Zr4LiCu (Cmmm)

This crystal was derived from Zr4PdCu (Cmmm) by replacing Pd by Li.

r2SCAN: meta-GGA DFT, gave the structure
HSE06: hybrid DFT, relaxed for itself
PBEsol: plane-wave DFT, relaxed for itself
MACE-MPA-0: machine-learned potential, relaxed for itself

Computing times, on virtual CPUs of a shared AMD EPYC server
Method | k-points | One run
r2SCAN | 10×10×9 | 1.7 min on 1 CPU
PBEsol | 10×10×9 | 87 s on 1 CPU
r2SCAN (second run) | 10×10×9 | 70 s on 2 CPUs
HSE06 | 8×8×7 | 51 s on 6 CPUs
MACE-MPA-0 | n/a | under 1 s on 1 CPU
One run is the wall time to compute the 6-atom cell from scratch, at fixed geometry with those k-points, plus any analysis of its bands, orbitals and charges, which differs between methods.

HSE06 tends to make a metal's bands too wide and its moments too large, so a GGA is often nearer to measurement. The density of states is a broadened average over interpolated bands, and can be 20% or more from the value at the Fermi level itself.

Property | r2SCAN | HSE06 | PBEsol | MACE-MPA-0
Formation energy (eV/atom) | −0.001 | 0.001 | −0.003 | −0.014
Volume per atom (Å³) | 19.84 | 19.96 | 19.12 | 19.88
Bulk modulus (GPa) | n/a | n/a | 93 | 78
Density of states at E_F (states/eV per atom) | 0.57 | 0.45 | 0.62 | n/a
Shear modulus (GPa) | n/a | n/a | 45 | 34
Debye temperature from elasticity (K) | n/a | n/a | 333 | 293
Highest phonon at Γ (cm⁻¹) | 410 | 414 | 415 | 390

It has no band gap in r2SCAN, and the states at the Fermi level are mainly Zr d. It has none in HSE06 either.

At 0 K, r2SCAN finds no imaginary vibration at the zone centre.

The crystal is orthorhombic (Cmmm). Its primitive cell in extended XYZ format, in Å:
6
Lattice="2.2897 -5.6503 0 2.2897 5.6503 0 0 0 4.5999" pbc="T T T"
Cu 2.29 0 2.3
Zr 2.29 -1.789 0
Zr 2.29 1.789 0
Zr 2.29 -3.888 2.3
Zr 2.29 3.888 2.3
Li 0 0 0